Crystal record: Sb3S4 (P63/m)

This crystal was modelled from Nb3S4 (P63/m) by replacing Nb by Sb.

VASP relaxed the cell in PBE, with PBE PAW potentials (S, Sb), a 450 eV cutoff, Gaussian smearing of 0.1 eV. A copy was also relaxed with the machine-learned potential SevenNet-l3i5.

Computing times, on virtual CPUs of a shared server
Method | k-points | One run
PBE (VASP) | 4×4×10 | 2.6 min on 2 CPUs
SevenNet-l3i5 | n/a | under 1 s on 1 CPU
One run is the wall time to compute the 14-atom cell from scratch, at fixed geometry with those k-points, plus any analysis of its bands, orbitals and charges, which differs between methods.

A machine-learned potential finds that this structure, once disturbed, distorts and gains at least 102 meV per atom. The density of states is a broadened average over interpolated bands, and can be 20% or more from the value at the Fermi level itself. The formation energy's elemental references include the S8 molecule.

The crystal is hexagonal, P63/m (No. 176), with a = 10.467 Å, c = 3.789 Å. Its sites are S 6h (0.2862, 0.2493, 1/4), 2c (1/3, 2/3, 1/4); Sb 6h (0.4417, 0.1122, 1/4).

Formation energy (eV/atom): PBE gives −0.038, SevenNet-l3i5 gives −0.112
Volume per atom (Å³): PBE gives 25.68, SevenNet-l3i5 gives 26.13
Density of states within 0.4 eV of E_F (states/eV per atom): PBE gives 0.37

It has no band gap in PBE, and the states at the Fermi level are mainly Sb p and S p.

At 0 K, SevenNet-l3i5 finds it unstable, with imaginary vibration at the zone centre (down to 41i cm⁻¹).